Relaxed structures: TiVO4

In TiVO4, one O atom in 16 (site 4 of 4) was replaced by P or Br. All runs used one cell of 24 atoms, in which the atoms and the lattice relaxed.

TiVO4 (P21/m), spin-polarized, relaxed in PBEsol:
{"group": "P2_1/m", "cell": {"a": 5.821, "b": 3.664, "c": 8.943, "beta": 91.48}, "sites": [["O", "2e", 0.0673, 0.25, 0.9218], ["O", "2e", 0.2468, 0.25, 0.2409], ["O", "2e", 0.2543, 0.75, 0.7281], ["O", "2e", 0.4575, 0.75, 0.421], ["Ti", "2e", 0.0096, 0.75, 0.8642], ["V", "2e", 0.4984, 0.25, 0.3674]]}

TiVO4 (P21/m), spin-polarized, relaxed in r2SCAN:
{"group": "P2_1/m", "cell": {"a": 5.819, "b": 3.665, "c": 8.985, "beta": 91.47}, "sites": [["O", "2e", 0.069, 0.25, 0.9216], ["O", "2e", 0.248, 0.75, 0.7237], ["O", "2e", 0.2505, 0.25, 0.2367], ["O", "2e", 0.4482, 0.75, 0.4214], ["Ti", "2e", 0.006, 0.75, 0.8643], ["V", "2e", 0.4967, 0.75, 0.6317]]}

TiVO4 (P21/m), spin-polarized, relaxed in HISS:
{"group": "P2_1/m", "cell": {"a": 5.806, "b": 3.66, "c": 8.898, "beta": 91.43}, "sites": [["O", "2e", 0.065, 0.25, 0.9217], ["O", "2e", 0.242, 0.25, 0.2395], ["O", "2e", 0.2577, 0.75, 0.7282], ["O", "2e", 0.4467, 0.75, 0.4217], ["Ti", "2e", 0.0081, 0.75, 0.8641], ["V", "2e", 0.4987, 0.75, 0.6314]]}

P substituting for O (site 4 of 4) in TiVO4 (P21/m), 1 in 16, spin-polarized, relaxed in PBEsol:
24
Lattice="-5.5455 3.6365 -0.1405 5.5455 3.6365 0.1405 -0.2054 -3.6365 -8.9573" pbc="T T T"
O 0.042 0.909 -8.206
O 0.065 -2.727 -8.079
Ti -0.382 -0.895 -7.716
Ti -0.382 2.713 -7.716
O -2.007 -0.857 -7.074
O -2.007 2.675 -7.074
O 0.768 -0.769 -6.213
O 0.768 2.587 -6.213
V -3.217 2.765 -5.711
V 2.329 2.69 -5.571
O -3.076 0.909 -5.308
O 2.841 0.909 -5.136
O -3.112 2.772 -3.799
O 2.433 2.683 -3.659
V -2.766 0.909 -3.454
P -0.653 0.909 -3.332
V 2.973 0.909 -3.212
O -0.972 4.546 -2.751
O 1.858 4.546 -1.768
O 1.989 0.909 -1.65
Ti 0.166 4.546 -1.217
Ti 0.328 0.909 -1.121
O -0.224 2.721 -0.753
O -0.224 6.371 -0.753

P substituting for O (site 4 of 4) in TiVO4 (P21/m), 1 in 16, spin-polarized, relaxed in r2SCAN:
24
Lattice="-5.4598 3.6447 -0.1355 5.4598 3.6447 0.1355 -0.1941 -3.6447 -8.9551" pbc="T T T"
O 0.048 0.911 -8.187
O 0.064 -2.734 -8.065
Ti -0.416 -0.899 -7.717
Ti -0.416 2.721 -7.717
O -2.052 -0.863 -7.146
O -2.052 2.685 -7.146
O 0.666 -0.772 -6.143
O 0.666 2.594 -6.143
V -3.216 2.776 -5.696
V 2.243 2.691 -5.561
O -3.006 0.911 -5.309
O 2.848 0.911 -5.152
O -3.072 2.773 -3.787
O 2.388 2.694 -3.651
V -2.684 0.911 -3.457
P -0.577 0.911 -3.369
V 2.991 0.911 -3.233
O -0.86 4.556 -2.796
O 1.904 4.556 -1.732
O 2.029 0.911 -1.612
Ti 0.211 4.556 -1.205
Ti 0.368 0.911 -1.116
O -0.203 2.727 -0.761
O -0.203 6.385 -0.761

Br substituting for O (site 4 of 4) in TiVO4 (P21/m), 1 in 16, spin-polarized, relaxed in PBEsol:
24
Lattice="-5.9363 3.7504 -0.1489 5.9363 3.7504 0.1489 -0.231 -3.7504 -8.6147" pbc="T T T"
O -0.185 0.938 -7.885
O 0.037 -2.813 -7.72
Ti -0.33 -0.909 -7.363
Ti -0.33 2.785 -7.363
O -1.902 -0.882 -6.559
O -1.902 2.757 -6.559
O 1.059 -0.761 -6.155
O 1.059 2.636 -6.155
V -3.353 2.849 -5.495
V 2.584 2.777 -5.346
O -3.501 0.938 -5.166
O 2.895 0.938 -4.94
O -3.204 2.856 -3.628
O 2.733 2.769 -3.479
V -3.131 0.938 -3.382
Br -0.675 0.938 -3.384
V 3.092 0.938 -3.065
O -1.24 4.688 -2.573
O 1.644 4.688 -1.873
O 1.953 0.938 -1.61
Ti 0.006 4.688 -1.195
Ti 0.325 0.938 -1.003
O -0.203 2.764 -0.74
O -0.203 6.612 -0.74

Br substituting for O (site 4 of 4) in TiVO4 (P21/m), 1 in 16, spin-polarized, relaxed in r2SCAN:
24
Lattice="-5.8647 3.7057 -0.1531 5.8647 3.7057 0.1531 -0.2288 -3.7057 -8.8335" pbc="T T T"
O -0.075 0.926 -8.095
O 0.133 -2.779 -7.925
Ti -0.343 -0.903 -7.565
Ti -0.343 2.756 -7.565
O -1.914 -0.859 -6.834
O -1.914 2.712 -6.834
O 1.002 -0.722 -6.24
O 1.002 2.575 -6.24
V -3.343 2.834 -5.647
V 2.522 2.725 -5.494
O -3.342 0.926 -5.267
O 3.061 0.926 -5.084
O -3.314 2.869 -3.77
O 2.55 2.69 -3.617
V -3.104 0.926 -3.434
Br -0.631 0.926 -3.429
V 3.093 0.926 -3.175
O -1.196 4.632 -2.657
O 1.616 4.632 -1.843
O 1.97 0.926 -1.623
Ti 0.007 4.632 -1.201
Ti 0.36 0.926 -1.021
O -0.271 2.715 -0.72
O -0.271 6.549 -0.72

Br substituting for O (site 4 of 4) in TiVO4 (P21/m), 1 in 16, spin-polarized, relaxed in HSE06:
24
Lattice="-5.9611 3.718 -0.151 5.9611 3.718 0.151 -0.2307 -3.718 -8.7866" pbc="T T T"
O -0.085 0.93 -8.043
O 0.125 -2.788 -7.883
Ti -0.304 -0.906 -7.511
Ti -0.304 2.765 -7.511
O -1.823 -0.869 -6.719
O -1.823 2.728 -6.719
O 1.147 -0.733 -6.293
O 1.147 2.592 -6.293
V -3.346 2.846 -5.63
V 2.615 2.731 -5.479
O -3.361 0.929 -5.262
O 3.138 0.929 -5.058
O -3.387 2.886 -3.77
O 2.574 2.691 -3.619
V -3.217 0.929 -3.43
Br -0.731 0.929 -3.37
V 3.098 0.93 -3.162
O -1.343 4.647 -2.563
O 1.497 4.647 -1.894
O 1.899 0.929 -1.653
Ti -0.05 4.647 -1.18
Ti 0.324 0.929 -1.015
O -0.28 2.726 -0.69
O -0.28 6.569 -0.69

Br substituting for O (site 4 of 4) in TiVO4 (P21/m), 1 in 16, spin-polarized, relaxed in HISS:
24
Lattice="-5.9346 3.7061 -0.1491 5.9346 3.7061 0.1491 -0.2272 -3.7061 -8.7737" pbc="T T T"
O -0.09 0.927 -8.032
O 0.122 -2.78 -7.877
Ti -0.298 -0.904 -7.499
Ti -0.298 2.757 -7.499
O -1.805 -0.87 -6.707
O -1.805 2.723 -6.707
O 1.152 -0.733 -6.29
O 1.152 2.586 -6.29
V -3.328 2.836 -5.621
V 2.607 2.723 -5.472
O -3.336 0.927 -5.256
O 3.122 0.927 -5.052
O -3.369 2.878 -3.764
O 2.565 2.681 -3.615
V -3.207 0.927 -3.421
Br -0.719 0.927 -3.367
V 3.081 0.927 -3.16
O -1.346 4.633 -2.557
O 1.479 4.633 -1.881
O 1.887 0.927 -1.649
Ti -0.057 4.633 -1.174
Ti 0.32 0.927 -1.019
O -0.277 2.718 -0.687
O -0.277 6.548 -0.687
